Tetragonal YAuCuSi2 from first principles

The starting structure is a calculated one from the Open Quantum Materials Database.

How was it computed?
r2SCAN: meta-GGA DFT (our DFT code), gave the structure
HSE06: hybrid DFT (our DFT code), relaxed for itself

Computing times, on virtual CPUs of a shared AMD EPYC server
Method | k-points | One run
r2SCAN (our DFT code) | 10×10×10 | 43 s on 1 CPU
r2SCAN-L (VASP) | 10×10×10 | not given
MS2 (GPAW) | 10×10×10 | not given
HSE06 (our DFT code) | 8×8×8 | 51 s on 4 CPUs
One run is the wall time to compute the 5-atom cell from scratch, at fixed geometry with those k-points, plus any analysis of its bands, orbitals and charges, which differs between methods.

The plasma energy is the unscreened one, from the bands' slopes on the Fermi surface, which was sampled on a fine grid of its own, and not on the k-mesh. It is not the plasmon's energy, which is shifted by transitions between bands. Among metals that have been measured, Drude fits to optical data mostly come within 10% of such values for simple and noble metals. They are up to about 40% lower for transition metals and their compounds, and lower still for strongly correlated ones. The mean over directions is a root mean square. Spin-orbit coupling can matter with Au: in tests on metals with 5d elements, it lowered the plasma energy by 5% typically and 17% at most. The resistivity is only the part that phonons cause in a perfect, ordered crystal, by the Boltzmann equation with harmonic phonons and no thermal expansion. In tests, half of 74 compounds measured 1.1 to 2 times r2SCAN's value, or 1.2 to 2.1 times PBEsol's, in part from their defects. A quarter measured more, carbides often several times as much, and a few about a third less than was computed. Spin-orbit coupling is left out, and can matter with Au: in tests with Ta, W, Re, Ir and Pt, leaving it out put the resistivity 4 to 36% low. The mean over directions is the inverse of the mean conductivity, and is near a polycrystal's value. HSE06 tends to make a metal's bands too wide and its moments too large, so a GGA is often nearer to measurement.

Where are the atoms?
data_YAuCuSi2
_symmetry_space_group_name_H-M 'I-4m2'
_symmetry_Int_Tables_number 119
_cell_length_a 4.074
_cell_length_b 4.074
_cell_length_c 10.217
_cell_angle_alpha 90
_cell_angle_beta 90
_cell_angle_gamma 90
loop_
_atom_site_label
_atom_site_fract_x
_atom_site_fract_y
_atom_site_fract_z
Si1 0 0 0.3869
Cu1 0 0.5 0.25
Y1 0 0 0
Au1 0.5 0 0.25

What is known of its stability?
At 0 K, r2SCAN finds no imaginary vibration in a supercell of 320 atoms.

What does the calculation predict?
Property | r2SCAN | HSE06
Formation energy (eV/atom) | −0.634 | −0.644
Volume per atom (Å³) | 16.95 | 16.99
Resistivity from phonons at 300 K (mean over directions), in μΩ cm | 12.7 | n/a
Drude plasma energy (mean over directions), in eV | 4.65 | n/a

It has no band gap in r2SCAN. It has none in HSE06 either.